Crystal record: Cs2Ca2H2Cl3F (Fmmm)

Cs2Ca2H2Cl3F was derived from CsCaHF2 (P4/mmm) by replacing 75% of the F by Cl in an ordered pattern.

Structure relaxed by HSE06 in our DFT code. Relaxed separately: r2SCAN (our DFT code), the machine-learned potential PET-MAD-S 1.6 and MS0 (VASP).

Computing times, on virtual CPUs of a shared AMD EPYC server
Method | k-points | One run
HSE06 (our DFT code) | 5×5×5 | 59 s on 4 CPUs
r2SCAN (our DFT code) | 5×5×5 | 64 s on 1 CPU
MS0 (VASP) | 5×5×5 | not given
HISS (our DFT code) | 3×3×3 | 51 s on 1 CPU
PET-MAD-S 1.6 | n/a | under 1 s on 1 CPU
One run is the wall time to compute the 10-atom cell from scratch, at fixed geometry with those k-points, plus any analysis of its bands, orbitals and charges, which differs between methods. Semilocal runs correct the energies, forces and stresses of HISS (our DFT code) for a coarse k-mesh, and a single run's time leaves them out.

MS0 is the first meta-GGA “made simple”. MS0 typically makes a semiconductor's gap 0.6 eV too narrow.

{"space_group": "Fmmm (No. 69)", "abc_angstrom": [9.226, 10.112, 11.06], "angles": [90, 90, 90], "sites": [["H", "8e", 0.25, 0.25, 0], ["Cl", "8c", 0, 0.25, 0.25], ["Cl", "4b", 0, 0, 0.5], ["F", "4a", 0, 0, 0], ["Ca", "8h", 0, 0.2252, 0], ["Cs", "8d", 0.25, 0, 0.25]]}

Cs has 6 Cl at 3.42 to 3.60 Å; Ca has 3 Cl at 2.78, 1 F at 2.28 and 2 H at 2.32 Å.

Property | HSE06 | r2SCAN | PET-MAD-S 1.6 | MS0
Band gap (eV) | 4.62 | 3.83 | n/a | 4.20
Formation energy (eV/atom) | −1.939 | −2.078 | −2.087 | −1.988
Volume per atom (Å³) | 25.80 | 25.46 | 25.53 | 25.90
Bulk modulus (GPa) | 28 | 30 | 30 | n/a
Harmonic-mean electron mass (m_e) | n/a | 0.644 | n/a | 0.656
Harmonic-mean hole mass (m_e) | n/a | 1.11 | n/a | 1.17
Shear modulus (GPa) | 17 | 18 | 19 | n/a
Debye temperature from elasticity (K) | 265 | 275 | 277 | n/a

In HSE06 the gap is indirect.

At 0 K, PBEsol in our DFT code finds it unstable, with imaginary vibration at the zone centre (down to 37i cm⁻¹).